Al4S4BrClI2 (P1)

Al4S4BrClI2 was derived from Al2Te2ClI (Cm) by replacing 50% of the Cl by Br in an ordered pattern, then replacing Te by S.

How was it computed?
Our DFT code relaxed the cell in r2SCAN+D3(BJ), with our DFT code's soft PAW datasets, plane waves to 500 eV, Gaussian smearing of 0.02 eV. That geometry also served for G0W0@r2SCAN (VASP).

Computing times, on virtual CPUs of a shared Intel Xeon server
Method | k-points | One run
r2SCAN+D3(BJ) (our DFT code) | 4×4×3 | 2.9 min on 1 CPU
r2SCAN+D3(BJ)-ATM (our DFT code) | 4×4×3 | 1.8 min on 1 CPU
SCAN0 (VASP) | 2×2×2 | not given
HSE06+D3(BJ) (our DFT code) | 2×2×2 | 88 s on 1 CPU
G0W0@r2SCAN (VASP) | 2×2×2 | not given
evGW0@PBEsol (VASP) | 2×2×2 | not given
One run is the wall time to compute the 12-atom cell from scratch, at fixed geometry with those k-points, plus any analysis of its bands, orbitals and charges, which differs between methods. Semilocal runs correct the energies, forces and stresses of HSE06+D3(BJ) (our DFT code) for a coarse k-mesh, and a single run's time leaves them out.

The cell's proportions changed by 51% as it relaxed. The G0W0@r2SCAN gap is rough, as its basis and k-mesh aren't fully converged. Spin-orbit coupling is left out of the properties listed below, though the crystal holds I. The formation energy's elemental references include the Br2 molecule, the I2 molecule and the S8 molecule.

Where are the atoms?
The crystal is triclinic (P1). Its primitive cell in extended XYZ format, in Å:
12
Lattice="-1.6107 -3.7499 6.6704 1.611 -3.7486 -6.6708 7.0351 1.8749 -1.1878" pbc="T T T"
Al 8.592 -1.874 -7.736
Al 6.978 -1.874 -1.07
Al 4.759 0 -0.091
Al 4.753 -3.749 -0.093
Br 1.277 -3.75 -1.698
Cl -0.42 -3.75 5.108
S 0 -5.622 1.454
S 0.003 -1.877 1.457
S 4.681 -1.873 -1.428
S 4.685 -5.625 -1.427
I 4.95 -3.749 -4.75
I 3.357 -3.748 1.935

What does the calculation predict?
Method | Band gap (eV) | Formation energy (eV/atom) | Volume per atom (Å³)
r2SCAN+D3(BJ) | 2.30 | −1.301 | 28.13
G0W0@r2SCAN | 4.07 | n/a | n/a

In r2SCAN+D3(BJ) the gap is direct; the valence edge is mainly I p; the conduction edge is mainly Al p and Al s. The self-consistent evGW0@PBEsol in the program VASP gives a band gap of 3.82 eV.

What is known of its stability?
At 0 K, r2SCAN+D3(BJ) finds no imaginary vibration at the zone centre.